Relaxed structures: HfGeO4

Films of HfGeO4 with (100) faces were cut to different thicknesses. Each has the bulk's composition, and bare surfaces. Indices refer to the conventional cell of the ordered crystal (Cmmm). The in-plane lattice was held at the bulk's, and all atoms relaxed.

HfGeO4 (Cmmm), relaxed in LDA (GPAW):
{"group": "Cmmm", "cell": {"a": 6.474, "b": 6.587, "c": 3.022}, "sites": [["Ge", "2c", 0, 0.5, 0.5], ["Hf", "2a", 0, 0, 0], ["O", "4h", 0.2098, 0, 0.5], ["O", "4i", 0, 0.3155, 0]]}

The (100) surface of HfGeO4 (Cmmm), 6.5 Å film, relaxed in r2SCAN (VASP):
12
Lattice="3.0443 0 0 0 6.6235 0 0 0 18.9336" pbc="T T F"
O 1.522 3.312 6.344
Hf 0 3.312 7.513
O 0 1.179 7.767
O 0 5.444 7.767
Ge 1.522 0 8.117
O 1.522 3.312 9.06
O 1.522 0 9.873
Ge 1.522 3.312 10.816
O 0 2.132 11.167
O 0 4.491 11.167
Hf 0 0 11.42
O 1.522 0 12.589

The (100) surface of HfGeO4 (Cmmm), 6.5 Å film, relaxed in LDA (GPAW):
12
Lattice="3.0221 0 0 0 6.5868 0 0 0 18.9336" pbc="T T F"
O 1.511 3.293 6.35
Hf 0 3.293 7.527
O 0 1.176 7.772
O 0 5.411 7.772
Ge 1.511 0 8.114
O 1.511 3.293 9.057
O 1.511 0 9.876
Ge 1.511 3.293 10.819
O 0 2.118 11.162
O 0 4.469 11.162
Hf 0 0 11.407
O 1.511 0 12.584

The (100) surface of HfGeO4 (Cmmm), 9.7 Å film, relaxed in r2SCAN (VASP):
18
Lattice="3.0443 0 0 0 6.6235 0 0 0 22.1607" pbc="T T F"
O 1.522 3.312 6.529
O 0 1.165 7.662
Hf 0 3.312 7.712
O 0 5.459 7.662
Ge 1.522 0 7.914
O 1.522 3.312 9.228
O 1.522 0 9.707
Hf 0 0 11.08
O 0 2.048 11.08
Ge 1.522 3.312 11.08
O 0 4.575 11.08
O 1.522 0 12.453
O 1.522 3.312 12.933
Ge 1.522 0 14.247
Hf 0 3.312 14.449
O 0 1.165 14.498
O 0 5.459 14.498
O 1.522 3.312 15.632

The (100) surface of HfGeO4 (Cmmm), 9.7 Å film, relaxed in LDA (GPAW):
18
Lattice="3.0221 0 0 0 6.5868 0 0 0 22.1607" pbc="T T F"
O 1.511 3.293 6.538
O 0 1.162 7.666
Hf 0 3.293 7.729
O 0 5.424 7.666
Ge 1.511 0 7.915
O 1.511 3.293 9.23
O 1.511 0 9.712
Hf 0 0 11.08
O 0 2.04 11.08
Ge 1.511 3.293 11.08
O 0 4.547 11.08
O 1.511 0 12.449
O 1.511 3.293 12.93
Ge 1.511 0 14.245
Hf 0 3.293 14.432
O 0 1.162 14.494
O 0 5.424 14.494
O 1.511 3.293 15.623

The (100) surface of HfGeO4 (Cmmm), 12.9 Å film, relaxed in r2SCAN (VASP):
24
Lattice="3.0443 0 0 0 6.6235 0 0 0 25.3878" pbc="T T F"
O 1.522 3.312 6.406
Hf 0 3.312 7.584
O 0 1.168 7.704
O 0 5.455 7.704
Ge 1.522 0 7.996
O 1.522 3.312 9.108
O 1.522 0 9.778
Ge 1.522 3.312 10.919
O 0 2.076 11.035
O 0 4.547 11.035
Hf 0 0 11.205
O 1.522 0 12.513
O 1.522 3.312 12.875
Hf 0 3.312 14.183
O 0 1.236 14.353
O 0 5.388 14.353
Ge 1.522 0 14.468
O 1.522 3.312 15.61
O 1.522 0 16.28
Ge 1.522 3.312 17.392
O 0 2.143 17.684
O 0 4.48 17.684
Hf 0 0 17.803
O 1.522 0 18.982

The (100) surface of HfGeO4 (Cmmm), 12.9 Å film, relaxed in LDA (GPAW):
24
Lattice="3.0221 0 0 0 6.5868 0 0 0 25.3878" pbc="T T F"
O 1.511 3.293 6.419
Hf 0 3.293 7.605
O 0 1.166 7.722
O 0 5.421 7.722
Ge 1.511 0 8.01
O 1.511 3.293 9.112
O 1.511 0 9.795
Ge 1.511 3.293 10.925
O 0 2.064 11.036
O 0 4.523 11.036
Hf 0 0 11.212
O 1.511 0 12.522
O 1.511 3.293 12.866
Hf 0 3.293 14.176
O 0 1.229 14.352
O 0 5.358 14.352
Ge 1.511 0 14.463
O 1.511 3.293 15.593
O 1.511 0 16.275
Ge 1.511 3.293 17.378
O 0 2.128 17.666
O 0 4.459 17.666
Hf 0 0 17.783
O 1.511 0 18.969
